Relaxed structures: LaZn2

In LaZn2, every Zn atom was replaced by Al, Cu, Ag or Cd. Each began in the structure of LaZn2, and the atoms and the lattice relaxed within its symmetry.

LaZn2 (P6/mmm), unstable to distortion according to a learned potential, relaxed in r2SCAN (our DFT code):
{"group": "P6/mmm", "cell": {"a": 4.598, "c": 3.738}, "sites": [["La", "1a", 0, 0, 0], ["Zn", "2d", "1/3", "2/3", 0.5]]}

LaZn2 (P6/mmm), unstable to distortion according to a learned potential, relaxed in PBEsol (our DFT code):
{"group": "P6/mmm", "cell": {"a": 4.609, "c": 3.491}, "sites": [["La", "1a", 0, 0, 0], ["Zn", "2d", "1/3", "2/3", 0.5]]}

LaZn2 (P6/mmm), unstable to distortion according to a learned potential, relaxed in LDA (VASP):
{"group": "P6/mmm", "cell": {"a": 4.558, "c": 3.448}, "sites": [["La", "1a", 0, 0, 0], ["Zn", "2d", "1/3", "2/3", 0.5]]}

LaAl2 (P6/mmm), relaxed in r2SCAN (our DFT code):
{"group": "P6/mmm", "cell": {"a": 4.624, "c": 3.978}, "sites": [["Al", "2d", "1/3", "2/3", 0.5], ["La", "1a", 0, 0, 0]]}

LaAl2 (P6/mmm), relaxed in PBEsol (our DFT code):
{"group": "P6/mmm", "cell": {"a": 4.625, "c": 3.804}, "sites": [["Al", "2d", "1/3", "2/3", 0.5], ["La", "1a", 0, 0, 0]]}

LaAl2 (P6/mmm), relaxed in LDA (VASP):
{"group": "P6/mmm", "cell": {"a": 4.598, "c": 3.768}, "sites": [["Al", "2d", "1/3", "2/3", 0.5], ["La", "1a", 0, 0, 0]]}

LaCu2 (P6/mmm), relaxed in r2SCAN (our DFT code):
{"group": "P6/mmm", "cell": {"a": 4.296, "c": 3.871}, "sites": [["Cu", "2d", "1/3", "2/3", 0.5], ["La", "1a", 0, 0, 0]]}

LaCu2 (P6/mmm), relaxed in PBEsol (our DFT code):
{"group": "P6/mmm", "cell": {"a": 4.261, "c": 3.783}, "sites": [["Cu", "2d", "1/3", "2/3", 0.5], ["La", "1a", 0, 0, 0]]}

LaCu2 (P6/mmm), relaxed in LDA (VASP):
{"group": "P6/mmm", "cell": {"a": 4.216, "c": 3.739}, "sites": [["Cu", "2d", "1/3", "2/3", 0.5], ["La", "1a", 0, 0, 0]]}

LaAg2 (P6/mmm), unstable to distortion according to a learned potential, relaxed in LDA (VASP):
{"group": "P6/mmm", "cell": {"a": 4.73, "c": 3.48}, "sites": [["Ag", "2d", "1/3", "2/3", 0.5], ["La", "1a", 0, 0, 0]]}

LaCd2 (P6/mmm), relaxed in r2SCAN (our DFT code):
{"group": "P6/mmm", "cell": {"a": 5.09, "c": 3.583}, "sites": [["Cd", "2d", "1/3", "2/3", 0.5], ["La", "1a", 0, 0, 0]]}

LaCd2 (P6/mmm), relaxed in LDA (VASP):
{"group": "P6/mmm", "cell": {"a": 5.01, "c": 3.368}, "sites": [["Cd", "2d", "1/3", "2/3", 0.5], ["La", "1a", 0, 0, 0]]}

LaAg2 (P6/mmm), held on the lattice of LaZn2, relaxed in r2SCAN (our DFT code):
{"group": "P6/mmm", "cell": {"a": 4.598, "c": 3.738}, "sites": [["Ag", "2d", "1/3", "2/3", 0.5], ["La", "1a", 0, 0, 0]]}

LaAg2 (P6/mmm), held on the lattice of LaZn2, relaxed in PBEsol (our DFT code):
{"group": "P6/mmm", "cell": {"a": 4.609, "c": 3.491}, "sites": [["Ag", "2d", "1/3", "2/3", 0.5], ["La", "1a", 0, 0, 0]]}

LaAg2 (P6/mmm), held on the lattice of LaZn2, relaxed in LDA (VASP):
{"group": "P6/mmm", "cell": {"a": 4.559, "c": 3.448}, "sites": [["Ag", "2d", "1/3", "2/3", 0.5], ["La", "1a", 0, 0, 0]]}
